Relaxed structures: NbWSi3C5

One point defect at a time was put into NbWSi3C5: C vacancy (site 4 of 5); C-on-Si antisite (site 2 of 3); Nb vacancy. The perfect cell has 40 atoms. Its lattice was held, and the atoms relaxed.

A neutral C vacancy (site 4 of 5) in NbWSi3C5 (P3m1), 40-atom cell, relaxed in r2SCAN:
{"group": "P3m1", "cell": {"a": 6.283, "c": 13.535}, "sites": [["C", "1a", 0, 0, 0.2254], ["C", "1a", 0, 0, 0.8568], ["C", "1b", "1/3", "2/3", 0.0449], ["C", "1c", "2/3", "1/3", 0.6753], ["C", "3d", 0.0009, 0.5005, 0.8575], ["C", "3d", 0.002, 0.501, 0.2341], ["C", "3d", 0.1646, 0.3292, 0.6701], ["C", "3d", 0.3346, 0.1673, 0.0445], ["C", "3d", 0.3359, 0.168, 0.4481], ["Nb", "1a", 0, 0, 0.3781], ["Nb", "3d", 0.0417, 0.5208, 0.403], ["Si", "1a", 0, 0, 0.0004], ["Si", "1b", "1/3", "2/3", 0.1896], ["Si", "1c", "2/3", "1/3", 0.8153], ["Si", "3d", 0.0013, 0.5007, 0.9999], ["Si", "3d", 0.1668, 0.3336, 0.8116], ["Si", "3d", 0.339, 0.1695, 0.1881], ["W", "1b", "1/3", "2/3", 0.5917], ["W", "3d", 0.3423, 0.1711, 0.5975]]}

A neutral C vacancy (site 4 of 5) in NbWSi3C5 (P3m1), 40-atom cell, relaxed in PBEsol:
{"group": "P3m1", "cell": {"a": 6.261, "c": 13.512}, "sites": [["C", "1a", 0, 0, 0.2255], ["C", "1a", 0, 0, 0.8568], ["C", "1b", "1/3", "2/3", 0.0457], ["C", "1c", "2/3", "1/3", 0.6764], ["C", "3d", 0.0014, 0.5007, 0.8577], ["C", "3d", 0.0021, 0.501, 0.2353], ["C", "3d", 0.1655, 0.3311, 0.6692], ["C", "3d", 0.3347, 0.1674, 0.0449], ["C", "3d", 0.3364, 0.1682, 0.4474], ["Nb", "1a", 0, 0, 0.3776], ["Nb", "3d", 0.0425, 0.5213, 0.4024], ["Si", "1a", 0, 0, 0.0006], ["Si", "1b", "1/3", "2/3", 0.1903], ["Si", "1c", "2/3", "1/3", 0.8159], ["Si", "3d", 0.0015, 0.5008, 0.0002], ["Si", "3d", 0.1669, 0.3337, 0.8113], ["Si", "3d", 0.3393, 0.1696, 0.1887], ["W", "1b", "1/3", "2/3", 0.5908], ["W", "3d", 0.3438, 0.1719, 0.5967]]}

A neutral C-on-Si antisite (site 2 of 3) in NbWSi3C5 (P3m1), 40-atom cell, relaxed in r2SCAN:
{"group": "P3m1", "cell": {"a": 6.283, "c": 13.535}, "sites": [["C", "1a", 0, 0, 0.2291], ["C", "1a", 0, 0, 0.8723], ["C", "1a", 0, 0, 0.9944], ["C", "1b", "1/3", "2/3", 0.0411], ["C", "1b", "1/3", "2/3", 0.4607], ["C", "1c", "2/3", "1/3", 0.6738], ["C", "3d", 0.1655, 0.331, 0.6762], ["C", "3d", 0.3049, 0.1524, 0.0378], ["C", "3d", 0.335, 0.1675, 0.4599], ["C", "3d", 0.5001, 0.0001, 0.8576], ["C", "3d", 0.5008, 0.0016, 0.224], ["Nb", "1a", 0, 0, 0.3889], ["Nb", "3d", 0.0004, 0.5002, 0.3867], ["Si", "1b", "1/3", "2/3", 0.183], ["Si", "1c", "2/3", "1/3", 0.814], ["Si", "3d", 0.0042, 0.5021, 0.9978], ["Si", "3d", 0.1657, 0.3314, 0.8174], ["Si", "3d", 0.3276, 0.1638, 0.1817], ["W", "1b", "1/3", "2/3", 0.6072], ["W", "3d", 0.3327, 0.1664, 0.606]]}

A neutral C-on-Si antisite (site 2 of 3) in NbWSi3C5 (P3m1), 40-atom cell, relaxed in PBEsol:
{"group": "P3m1", "cell": {"a": 6.261, "c": 13.512}, "sites": [["C", "1a", 0, 0, 0.23], ["C", "1a", 0, 0, 0.8736], ["C", "1a", 0, 0, 0.995], ["C", "1b", "1/3", "2/3", 0.0414], ["C", "1b", "1/3", "2/3", 0.4609], ["C", "1c", "2/3", "1/3", 0.6734], ["C", "3d", 0.1654, 0.3308, 0.676], ["C", "3d", 0.3005, 0.1502, 0.0376], ["C", "3d", 0.3358, 0.1679, 0.4595], ["C", "3d", 0.5001, 0.0003, 0.8578], ["C", "3d", 0.501, 0.0021, 0.224], ["Nb", "1a", 0, 0, 0.3886], ["Nb", "3d", 0.0008, 0.5004, 0.3857], ["Si", "1b", "1/3", "2/3", 0.1835], ["Si", "1c", "2/3", "1/3", 0.8141], ["Si", "3d", 0.0037, 0.5018, 0.9984], ["Si", "3d", 0.1653, 0.3307, 0.8177], ["Si", "3d", 0.3273, 0.1637, 0.1818], ["W", "1b", "1/3", "2/3", 0.6073], ["W", "3d", 0.3327, 0.1664, 0.6055]]}

A neutral Nb vacancy in NbWSi3C5 (P3m1), 40-atom cell, relaxed in r2SCAN:
{"group": "P3m1", "cell": {"a": 6.283, "c": 13.535}, "sites": [["C", "1a", 0, 0, 0.2191], ["C", "1a", 0, 0, 0.8579], ["C", "1b", "1/3", "2/3", 0.0438], ["C", "1b", "1/3", "2/3", 0.4597], ["C", "1c", "2/3", "1/3", 0.6697], ["C", "3d", 0.1671, 0.3341, 0.6723], ["C", "3d", 0.3263, 0.1632, 0.4572], ["C", "3d", 0.3354, 0.1677, 0.0429], ["C", "3d", 0.5, 0.0001, 0.8568], ["C", "3d", 0.5004, 0.0009, 0.2311], ["Nb", "3d", 0.5024, 0.0047, 0.3914], ["Si", "1a", 0, 0, 0.0015], ["Si", "1b", "1/3", "2/3", 0.1875], ["Si", "1c", "2/3", "1/3", 0.8113], ["Si", "3d", 0.1665, 0.333, 0.8136], ["Si", "3d", 0.33, 0.165, 0.1871], ["Si", "3d", 0.5006, 0.0012, 0.9994], ["W", "1b", "1/3", "2/3", 0.6073], ["W", "3d", 0.3304, 0.1652, 0.6]]}

A neutral Nb vacancy in NbWSi3C5 (P3m1), 40-atom cell, relaxed in PBEsol:
{"group": "P3m1", "cell": {"a": 6.261, "c": 13.512}, "sites": [["C", "1a", 0, 0, 0.2193], ["C", "1a", 0, 0, 0.8582], ["C", "1b", "1/3", "2/3", 0.044], ["C", "1b", "1/3", "2/3", 0.4603], ["C", "1c", "2/3", "1/3", 0.669], ["C", "3d", 0.1665, 0.3331, 0.6721], ["C", "3d", 0.3221, 0.1611, 0.4562], ["C", "3d", 0.3354, 0.1677, 0.0434], ["C", "3d", 0.5002, 0.0003, 0.8568], ["C", "3d", 0.5003, 0.0007, 0.2317], ["Nb", "3d", 0.5022, 0.0044, 0.3912], ["Si", "1a", 0, 0, 0.0019], ["Si", "1b", "1/3", "2/3", 0.1879], ["Si", "1c", "2/3", "1/3", 0.8109], ["Si", "3d", 0.1665, 0.3329, 0.8136], ["Si", "3d", 0.3314, 0.1657, 0.1877], ["Si", "3d", 0.5005, 0.001, 0.9995], ["W", "1b", "1/3", "2/3", 0.6073], ["W", "3d", 0.3302, 0.1651, 0.5992]]}

A neutral Nb vacancy in NbWSi3C5 (P3m1), 40-atom cell, relaxed in r2SCAN+SOC:
{"group": "P3m1", "cell": {"a": 6.283, "c": 13.535}, "sites": [["C", "1a", 0, 0, 0.2192], ["C", "1a", 0, 0, 0.8579], ["C", "1b", "1/3", "2/3", 0.0438], ["C", "1b", "1/3", "2/3", 0.4595], ["C", "1c", "2/3", "1/3", 0.6698], ["C", "3d", 0.1669, 0.3339, 0.6723], ["C", "3d", 0.3266, 0.1633, 0.4572], ["C", "3d", 0.3354, 0.1677, 0.043], ["C", "3d", 0.5, 0.0001, 0.8568], ["C", "3d", 0.5004, 0.0009, 0.2311], ["Nb", "3d", 0.5023, 0.0046, 0.3913], ["Si", "1a", 0, 0, 0.0015], ["Si", "1b", "1/3", "2/3", 0.1875], ["Si", "1c", "2/3", "1/3", 0.8114], ["Si", "3d", 0.1665, 0.333, 0.8136], ["Si", "3d", 0.33, 0.165, 0.1871], ["Si", "3d", 0.5006, 0.0012, 0.9994], ["W", "1b", "1/3", "2/3", 0.607], ["W", "3d", 0.3307, 0.1654, 0.6]]}
